Relaxed structures: PdSi15O32

A second Pd atom was put on Si sites at different distances from the first, in Pd-doped SiO2. All runs used one cell of 48 atoms, in which the atoms and the lattice relaxed.

PdSi15O32 (P1), spin-polarized, relaxed in r2SCAN:
48
Lattice="-2.174 8.1621 4.2723 -2.5541 -8.3631 4.4387 9.8915 0.2293 0.049" pbc="T T T"
Si 4.749 1.485 1.397
Pd 0.197 1.136 1.479
O 8.682 0.061 1.573
O 6.144 0.784 1.805
O 4.842 3.04 1.792
O 3.523 0.778 2.168
O 2.369 -1.562 2.509
Si 7.359 0.029 2.543
O 4.042 -3.604 2.57
O -0.911 -3.498 2.645
O -0.674 4.267 2.581
O 6.967 -1.523 2.72
Si 2.536 -3.131 2.874
Si 7.423 -3.038 3.034
Si 7.83 5.257 2.975
Si 2.487 -0.056 3.068
O 1.016 0.671 3.117
Si 2.808 5.501 3.144
O 2.51 6.995 3.677
O -2.223 -7.296 4.013
O 7.644 0.708 3.989
O 1.941 -6.978 4.239
O 2.684 4.437 4.342
O 2.256 -3.381 4.44
O 7.329 4.734 4.407
O 7.206 -3.306 4.608
O 2.941 -0.086 4.606
Si -2.599 0.779 5.492
O -1.404 -5.581 5.711
O 5.784 0.494 5.848
O -2.47 2.348 5.78
O 2.647 2.262 5.779
Si 2.892 3.845 5.827
Si -2.181 3.921 5.809
Si -2.035 -4.103 5.925
Si 2.631 -3.77 5.958
Si 2.482 0.673 5.956
O -0.638 4.188 6.203
O 4.186 -3.456 6.269
O 0.96 0.329 6.317
O -0.807 -3.181 6.406
O 4.381 4.123 6.383
O -1.6 0.012 6.505
O 1.743 -2.883 6.969
O 3.454 0.08 7.091
Si 5.059 -0.005 7.219
Si -0.235 0.052 7.359
O 5.528 -1.515 7.521

PdSi15O32 (P1), spin-polarized, relaxed in PBEsol:
48
Lattice="-2.1826 8.1999 4.297 -2.5637 -8.4018 4.4646 9.9346 0.23 0.0521" pbc="T T T"
Si 4.795 1.476 1.4
Pd 0.187 1.138 1.494
O 8.747 0.035 1.623
O 6.194 0.778 1.822
O 4.884 3.04 1.79
O 3.555 0.776 2.169
O 2.368 -1.556 2.533
O 4.059 -3.596 2.586
Si 7.409 0.026 2.581
O -0.679 4.288 2.593
O -0.914 -3.51 2.656
O 6.995 -1.529 2.758
Si 2.544 -3.131 2.896
Si 7.865 5.285 2.992
Si 7.457 -3.053 3.053
Si 2.5 -0.038 3.078
O 1.027 0.705 3.122
Si 2.819 5.505 3.151
O 2.528 7.011 3.679
O 7.675 0.708 4.036
O -2.309 -7.318 4.059
O 1.984 -7.028 4.261
O 2.688 4.452 4.366
O 7.367 4.755 4.431
O 2.27 -3.394 4.469
O 7.238 -3.334 4.633
O 2.963 -0.053 4.622
Si -2.608 0.788 5.542
O -1.418 -5.628 5.717
O 2.647 2.287 5.83
O -2.468 2.365 5.82
Si -2.186 3.946 5.84
O 5.809 0.515 5.911
Si 2.898 3.878 5.865
Si -2.048 -4.144 5.952
Si 2.651 -3.799 5.989
Si 2.488 0.691 5.982
O -0.639 4.22 6.242
O 4.209 -3.469 6.305
O 0.958 0.331 6.328
O -0.806 -3.225 6.434
O 4.397 4.15 6.418
O -1.608 0.013 6.559
O 1.754 -2.919 7.009
O 3.453 0.071 7.122
Si 5.065 -0.002 7.274
Si -0.222 0.041 7.395
O 5.547 -1.516 7.572

PdSi7O16 (P1), middle pair, spin-polarized, relaxed in r2SCAN:
48
Lattice="-2.021 8.1249 4.2354 -2.6884 -8.3677 4.3229 9.9704 0.4017 0.1144" pbc="T T T"
O 6.378 0.826 1.304
Pd 0.14 1.158 1.311
O 8.8 0.155 1.368
Pd 4.544 1.375 1.611
O 2.967 0.288 1.712
O 6.501 -3.818 2.225
Si 7.473 0.186 2.33
O 5.383 2.943 2.339
O 3.98 -3.149 2.537
O -0.979 -3.618 2.713
O 7.092 -1.333 2.712
O -0.447 4.267 2.713
O 0.709 0.675 3.047
Si 2.471 -3.177 3.103
Si 7.449 -2.854 3.104
Si 2.168 -0.065 3.097
Si 2.995 5.495 3.131
Si 8.15 5.487 3.093
O 1.957 -1.651 3.247
O 7.701 1.014 3.701
O 7.599 -6.817 3.858
O 1.462 -6.908 4.035
O 2.931 0.573 4.361
O 2.844 4.47 4.363
O 2.468 -3.881 4.548
O 7.663 5.168 4.587
O 7.212 -3.05 4.689
Si -2.494 0.829 5.175
O -1.492 -5.612 5.531
O -2.307 2.383 5.514
O 5.971 0.721 5.626
Si -2.017 3.927 5.814
Si -2.022 -4.117 5.857
Si 2.547 0.929 5.902
Si 2.982 4.069 5.917
Si 2.835 -3.894 6.112
O -1.452 -0.005 6.095
O 2.621 2.517 6.107
O -0.706 -3.283 6.267
O 1.083 0.405 6.278
O -0.496 4.129 6.322
O 4.334 -3.339 6.351
O 3.637 0.144 6.783
O 1.827 -2.921 6.918
Si 5.234 0.179 6.968
Si -0.229 0.065 7.161
O 5.767 -1.299 7.305
O -0.04 -1.362 7.897

PdSi7O16 (P1), middle pair, spin-polarized, relaxed in PBEsol:
48
Lattice="-2.0661 8.1772 4.2884 -2.6819 -8.3876 4.3436 10.0369 0.3698 0.1075" pbc="T T T"
O 6.462 0.79 1.319
Pd 0.128 1.157 1.337
O 8.888 0.094 1.444
Pd 4.636 1.385 1.572
O 3.005 0.431 1.721
O 5.49 2.932 2.289
Si 7.541 0.17 2.385
O 4.019 -3.18 2.56
O -0.991 -3.62 2.703
O -0.516 4.275 2.71
O 7.136 -1.349 2.775
Si 2.495 -3.141 3.102
Si 7.499 -2.888 3.106
Si 2.212 0.015 3.111
O 0.73 0.72 3.069
Si 8.158 5.484 3.109
O 2.045 -1.586 3.215
Si 2.958 5.468 3.172
O 7.739 1.017 3.761
O 7.584 -6.865 3.901
O 1.532 -6.977 4.019
O 2.966 0.639 4.395
O 2.785 4.446 4.414
O 2.44 -3.83 4.564
O 7.656 5.113 4.593
O 7.256 -3.114 4.692
Si -2.495 0.841 5.257
O -1.504 -5.635 5.553
O -2.286 2.394 5.63
O 6.03 0.714 5.721
Si -2.062 -4.145 5.885
Si -2.058 3.967 5.866
Si 2.569 0.93 5.952
Si 2.966 4.078 5.981
Si 2.842 -3.891 6.127
O -1.441 -0.03 6.138
O 2.625 2.518 6.217
O -0.748 -3.302 6.322
O 1.106 0.365 6.303
O 4.331 -3.291 6.365
O -0.537 4.24 6.365
O 4.48 4.345 6.485
O 3.66 0.107 6.813
O 1.806 -2.996 6.99
Si 5.259 0.165 7.049
Si -0.208 0.039 7.205
O 5.804 -1.314 7.403
O -0.032 -1.391 7.957

PdSi7O16 (P1), far pair, spin-polarized, relaxed in r2SCAN:
48
Lattice="-2.156 8.1736 4.3196 -2.3984 -8.2612 4.3418 9.762 0.1494 0.1763" pbc="T T T"
Pd 0.165 1.311 1.249
Si 4.673 1.485 1.291
O 8.566 0.134 1.578
O 3.38 0.748 1.914
O 6.027 0.854 1.919
O -0.867 -3.453 2.388
O -0.669 4.092 2.402
O 1.685 -1.231 2.51
Si 7.284 0.099 2.593
O 6.94 -1.47 2.755
O 6.36 -3.994 2.88
Pd 2.272 -2.997 2.967
Si 2.283 0.22 2.965
O 0.956 1.186 2.987
Si 7.747 5.029 3.001
O 4.363 5.148 3.107
O 3.745 -4.217 3.158
Si 7.489 -2.904 3.255
Si 2.851 5.356 3.645
O 2.538 6.93 3.789
O 2.173 -6.947 4.03
O 7.676 0.759 4.023
O 7.129 4.356 4.32
O 2.989 0.213 4.402
O -2.012 -2.932 4.677
O 2.123 -2.714 4.856
O 2.656 4.651 5.085
O -1.254 -5.366 5.169
Si -2.418 0.755 5.426
Si -2.158 3.873 5.643
O -0.572 4.276 5.743
O 5.871 0.265 5.814
O 2.262 -5.197 5.927
Si -1.71 -3.972 5.884
Si 2.638 0.632 5.916
O -2.368 2.299 5.872
Si 2.663 -3.648 6.084
O 2.94 2.204 6.081
O 4.259 -3.432 6.176
O 1.108 0.264 6.191
O -1.416 -0.044 6.416
Si 2.835 3.768 6.435
O -0.544 -3.497 6.868
O 3.554 -0.24 6.917
Si 5.143 -0.201 7.19
Si -0.053 0.027 7.274
O 5.661 -1.668 7.618
O 5.508 0.999 8.222

PdSi7O16 (P1), far pair, spin-polarized, relaxed in PBEsol:
48
Lattice="-2.1679 8.2265 4.3442 -2.3862 -8.3052 4.3615 9.7963 0.1355 0.1955" pbc="T T T"
Pd 0.162 1.283 1.284
Si 4.742 1.474 1.314
O 8.634 0.065 1.677
O 3.426 0.746 1.923
O 6.09 0.861 1.985
O -0.89 -3.462 2.407
O 1.713 -1.233 2.541
O -0.659 4.148 2.482
Si 7.333 0.079 2.675
O 6.938 -1.486 2.831
O 6.355 -4.019 2.876
Pd 2.294 -3.003 2.963
Si 2.319 0.224 2.979
O 0.985 1.194 2.995
O 3.731 -4.255 3.135
Si 7.772 5.074 3.054
O 4.394 5.161 3.094
Si 7.489 -2.939 3.292
Si 2.87 5.357 3.621
O 2.545 6.934 3.787
O 2.289 -7.029 4.068
O 7.726 0.747 4.109
O 3.032 0.23 4.423
O 7.125 4.4 4.371
O -2.054 -2.982 4.704
O 2.207 -2.737 4.853
O 2.663 4.644 5.064
O -1.285 -5.424 5.195
Si -2.413 0.791 5.494
Si -2.175 3.935 5.678
O -0.588 4.369 5.76
O 2.33 -5.239 5.936
Si -1.72 -4.019 5.914
O 5.894 0.306 5.898
Si 2.643 0.633 5.939
O -2.346 2.349 5.914
Si 2.727 -3.681 6.092
O 2.933 2.211 6.118
O 4.328 -3.457 6.213
O 1.103 0.243 6.185
Si 2.823 3.788 6.441
O -1.427 -0.01 6.51
O -0.499 -3.541 6.844
O 3.55 -0.247 6.955
Si 5.143 -0.185 7.261
Si -0.023 0.011 7.319
O 5.676 -1.653 7.689
O 5.43 1.03 8.314

PdSi7O16 (P1), far pair, spin-polarized, relaxed in HSE06:
48
Lattice="-2.1984 8.264 4.378 -2.411 -8.3344 4.3835 9.861 0.1319 0.1685" pbc="T T T"
Pd 0.156 1.276 1.308
Si 4.743 1.444 1.351
O 8.628 0.151 1.663
O 3.441 0.741 1.993
O 6.084 0.824 2.011
O -0.917 -3.497 2.388
O -0.714 4.206 2.44
O 1.771 -1.27 2.572
Si 7.353 0.091 2.686
O 6.389 -3.98 2.816
O 7.046 -1.482 2.831
Pd 2.328 -3.039 2.98
Si 2.327 0.2 3.022
O 0.982 1.132 3.009
Si 7.788 5.095 3.038
O 3.778 -4.268 3.055
O 4.351 5.134 3.059
Si 7.548 -2.952 3.258
Si 2.848 5.378 3.597
O 2.238 -7.109 4.142
O 7.732 0.759 4.112
O 7.203 4.431 4.376
O 2.989 0.22 4.475
O -2.061 -3.034 4.689
O 2.214 -2.823 4.858
O 2.66 4.694 5.05
O -1.363 -5.453 5.279
Si -2.423 0.816 5.527
Si -2.208 3.955 5.71
O -0.637 4.393 5.836
Si -1.779 -4.022 5.938
O -2.38 2.374 5.922
O 2.337 -5.3 5.967
O 5.975 0.313 5.956
Si 2.673 0.695 5.978
Si 2.7 -3.742 6.119
O 2.989 2.269 6.08
O 4.285 -3.496 6.271
O 1.148 0.354 6.31
Si 2.847 3.834 6.413
O -1.384 0.048 6.498
O -0.583 -3.542 6.882
O 3.606 -0.16 6.972
Si 5.185 -0.172 7.286
Si -0.021 0.041 7.36
O 5.649 -1.665 7.674
O 0.157 -1.378 8.109
O 5.508 0.978 8.384
